Relaxed structures: TiAu2

The amount of Sn in TiAu2 was varied, by putting it in place of one Ti atom in cells of 27 and 15 atoms. In each cell the atoms and the lattice relaxed.

TiAu2 (I4/mmm), spin-polarized, relaxed in HISS:
{"group": "I4/mmm", "cell": {"a": 3.445, "c": 8.692}, "sites": [["Au", "4e", 0, 0, 0.3367], ["Ti", "2a", 0, 0, 0]]}

Sn substituting for Ti in TiAu2 (I4/mmm), 11.1% Sn, spin-polarized, relaxed in r2SCAN:
{"group": "I4/mmm", "cell": {"a": 10.383, "c": 8.605}, "sites": [["Au", "4e", 0, 0, 0.3398], ["Au", "16m", 0.1695, 0.1695, 0.1645], ["Au", "16n", 0, 0.3309, 0.3343], ["Sn", "2a", 0, 0, 0], ["Ti", "8h", 0.167, 0.167, 0.5], ["Ti", "8i", 0, 0.3395, 0]]}

Sn substituting for Ti in TiAu2 (I4/mmm), 11.1% Sn, spin-polarized, relaxed in PBEsol:
{"group": "I4/mmm", "cell": {"a": 10.313, "c": 8.497}, "sites": [["Au", "4e", 0, 0, 0.3392], ["Au", "16m", 0.1696, 0.1696, 0.166], ["Au", "16n", 0, 0.3325, 0.3347], ["Sn", "2a", 0, 0, 0], ["Ti", "8h", 0.1667, 0.1667, 0.5], ["Ti", "8i", 0, 0.3345, 0]]}

Sn substituting for Ti in TiAu2 (I4/mmm), 11.1% Sn, spin-polarized, relaxed in r2SCAN+D3(BJ)-ATM:
{"group": "I4/mmm", "cell": {"a": 10.345, "c": 8.588}, "sites": [["Au", "4e", 0, 0, 0.3397], ["Au", "16m", 0.1694, 0.1694, 0.1645], ["Au", "16n", 0, 0.3309, 0.3343], ["Sn", "2a", 0, 0, 0], ["Ti", "8h", 0.167, 0.167, 0.5], ["Ti", "8i", 0, 0.3394, 0]]}

Sn substituting for Ti in TiAu2 (I4/mmm), 20% Sn, spin-polarized, relaxed in r2SCAN:
{"group": "I4/m", "cell": {"a": 7.791, "c": 8.6}, "sites": [["Au", "4e", 0, 0, 0.3388], ["Au", "16i", 0.1071, 0.6916, 0.1657], ["Sn", "2a", 0, 0, 0], ["Ti", "8h", 0.1025, 0.7002, 0.5]]}

Sn substituting for Ti in TiAu2 (I4/mmm), 20% Sn, spin-polarized, relaxed in PBEsol:
{"group": "I4/m", "cell": {"a": 7.724, "c": 8.53}, "sites": [["Au", "4e", 0, 0, 0.3382], ["Au", "16i", 0.1085, 0.6894, 0.1659], ["Sn", "2a", 0, 0, 0], ["Ti", "8h", 0.1064, 0.6984, 0.5]]}

Sn substituting for Ti in TiAu2 (I4/mmm), 20% Sn, spin-polarized, relaxed in r2SCAN+D3(BJ)-ATM:
{"group": "I4/m", "cell": {"a": 7.759, "c": 8.586}, "sites": [["Au", "4e", 0, 0, 0.3389], ["Au", "16i", 0.107, 0.6918, 0.1657], ["Sn", "2a", 0, 0, 0], ["Ti", "8h", 0.103, 0.6995, 0.5]]}

Sn substituting for Ti in TiAu2 (I4/mmm), 20% Sn, spin-polarized, relaxed in HSE06 (doubtful):
{"group": "I4/m", "cell": {"a": 7.808, "c": 8.661}, "sites": [["Au", "4e", 0, 0, 0.3397], ["Au", "16i", 0.1047, 0.6949, 0.1652], ["Sn", "2a", 0, 0, 0], ["Ti", "8h", 0.1, 0.6999, 0.5]]}

Sn substituting for Ti in TiAu2 (I4/mmm), 20% Sn, spin-polarized, relaxed in HISS (doubtful):
{"group": "I4/m", "cell": {"a": 7.797, "c": 8.665}, "sites": [["Au", "4e", 0, 0, 0.3398], ["Au", "16i", 0.1037, 0.696, 0.1652], ["Sn", "2a", 0, 0, 0], ["Ti", "8h", 0.1003, 0.6998, 0.5]]}
